Relaxed structures: GaSb

Hydrostatic pressure was applied to GaSb. The atoms and the lattice relaxed at each pressure.

GaSb (F-43m), relaxed in vdW-DF3-opt2 (Quantum ESPRESSO):
{"group": "F-43m", "cell": {"a": 6.15}, "sites": [["Ga", "4a", 0, 0, 0], ["Sb", "4c", 0.25, 0.25, 0.25]]}

GaSb (F-43m), relaxed in r2SCAN+D3(BJ) (VASP):
{"group": "F-43m", "cell": {"a": 6.103}, "sites": [["Ga", "4a", 0, 0, 0], ["Sb", "4c", 0.25, 0.25, 0.25]]}

GaSb (F-43m), at 1.5 GPa, relaxed in r2SCAN (VASP):
{"group": "F-43m", "cell": {"a": 6.08}, "sites": [["Ga", "4a", 0, 0, 0], ["Sb", "4c", 0.25, 0.25, 0.25]]}

GaSb (F-43m), at 1.5 GPa, relaxed in PBEsol (VASP):
{"group": "F-43m", "cell": {"a": 6.056}, "sites": [["Ga", "4a", 0, 0, 0], ["Sb", "4c", 0.25, 0.25, 0.25]]}

GaSb (F-43m), at 1.5 GPa, relaxed in LDA (Quantum ESPRESSO):
{"group": "F-43m", "cell": {"a": 5.993}, "sites": [["Ga", "4a", 0, 0, 0], ["Sb", "4c", 0.25, 0.25, 0.25]]}

GaSb (F-43m), at 1.5 GPa, relaxed in vdW-DF3-opt2 (Quantum ESPRESSO):
{"group": "F-43m", "cell": {"a": 6.09}, "sites": [["Ga", "4a", 0, 0, 0], ["Sb", "4c", 0.25, 0.25, 0.25]]}

GaSb (F-43m), at 1.5 GPa, relaxed in r2SCAN+D3(BJ) (VASP):
{"group": "F-43m", "cell": {"a": 6.051}, "sites": [["Ga", "4a", 0, 0, 0], ["Sb", "4c", 0.25, 0.25, 0.25]]}

GaSb (F-43m), at 1.5 GPa, relaxed in HSE06 (VASP):
{"group": "F-43m", "cell": {"a": 6.08}, "sites": [["Ga", "4a", 0, 0, 0], ["Sb", "4c", 0.25, 0.25, 0.25]]}

GaSb (F-43m), at 3 GPa, relaxed in r2SCAN (VASP):
{"group": "F-43m", "cell": {"a": 6.032}, "sites": [["Ga", "4a", 0, 0, 0], ["Sb", "4c", 0.25, 0.25, 0.25]]}

GaSb (F-43m), at 3 GPa, relaxed in LDA (Quantum ESPRESSO):
{"group": "F-43m", "cell": {"a": 5.948}, "sites": [["Ga", "4a", 0, 0, 0], ["Sb", "4c", 0.25, 0.25, 0.25]]}

GaSb (F-43m), at 3 GPa, relaxed in vdW-DF3-opt2 (Quantum ESPRESSO):
{"group": "F-43m", "cell": {"a": 6.036}, "sites": [["Ga", "4a", 0, 0, 0], ["Sb", "4c", 0.25, 0.25, 0.25]]}

GaSb (F-43m), at 3 GPa, relaxed in r2SCAN+D3(BJ) (VASP):
{"group": "F-43m", "cell": {"a": 6.005}, "sites": [["Ga", "4a", 0, 0, 0], ["Sb", "4c", 0.25, 0.25, 0.25]]}

GaSb (F-43m), at 3 GPa, relaxed in HSE06 (VASP):
{"group": "F-43m", "cell": {"a": 6.033}, "sites": [["Ga", "4a", 0, 0, 0], ["Sb", "4c", 0.25, 0.25, 0.25]]}

GaSb (F-43m), at 4.5 GPa, relaxed in r2SCAN (VASP):
{"group": "F-43m", "cell": {"a": 5.99}, "sites": [["Ga", "4a", 0, 0, 0], ["Sb", "4c", 0.25, 0.25, 0.25]]}

GaSb (F-43m), at 4.5 GPa, relaxed in PBEsol (VASP):
{"group": "F-43m", "cell": {"a": 5.965}, "sites": [["Ga", "4a", 0, 0, 0], ["Sb", "4c", 0.25, 0.25, 0.25]]}

GaSb (F-43m), at 4.5 GPa, relaxed in LDA (Quantum ESPRESSO):
{"group": "F-43m", "cell": {"a": 5.908}, "sites": [["Ga", "4a", 0, 0, 0], ["Sb", "4c", 0.25, 0.25, 0.25]]}

GaSb (F-43m), at 4.5 GPa, relaxed in vdW-DF3-opt2 (Quantum ESPRESSO):
{"group": "F-43m", "cell": {"a": 5.99}, "sites": [["Ga", "4a", 0, 0, 0], ["Sb", "4c", 0.25, 0.25, 0.25]]}

GaSb (F-43m), at 4.5 GPa, relaxed in r2SCAN+D3(BJ) (VASP):
{"group": "F-43m", "cell": {"a": 5.965}, "sites": [["Ga", "4a", 0, 0, 0], ["Sb", "4c", 0.25, 0.25, 0.25]]}

GaSb (F-43m), at 4.5 GPa, relaxed in HSE06 (VASP):
{"group": "F-43m", "cell": {"a": 5.993}, "sites": [["Ga", "4a", 0, 0, 0], ["Sb", "4c", 0.25, 0.25, 0.25]]}
